Relaxed structures: Hf3ZrO8

In Hf3ZrO8, every Zr atom was replaced by Ti or Sn. Each began in the structure of Hf3ZrO8, and the atoms and the lattice relaxed within its symmetry.

Hf3TiO8 (P-4m2), unstable to distortion according to a learned potential, relaxed in LDA (GPAW):
{"group": "P-4m2", "cell": {"a": 3.491, "c": 10.134}, "sites": [["Hf", "1d", 0, 0, 0.5], ["Hf", "2f", 0.5, 0.5, 0.246], ["O", "2g", 0, 0.5, 0.0907], ["O", "2g", 0, 0.5, 0.3482], ["O", "2g", 0, 0.5, 0.6022], ["O", "2g", 0, 0.5, 0.8542], ["Ti", "1a", 0, 0, 0]]}

Hf3SnO8 (P-4m2), unstable to distortion according to a learned potential, relaxed in LDA (GPAW):
{"group": "P-4m2", "cell": {"a": 3.532, "c": 10.321}, "sites": [["Hf", "1d", 0, 0, 0.5], ["Hf", "2f", 0.5, 0.5, 0.2523], ["O", "2g", 0, 0.5, 0.0986], ["O", "2g", 0, 0.5, 0.3503], ["O", "2g", 0, 0.5, 0.5986], ["O", "2g", 0, 0.5, 0.8453], ["Sn", "1a", 0, 0, 0]]}
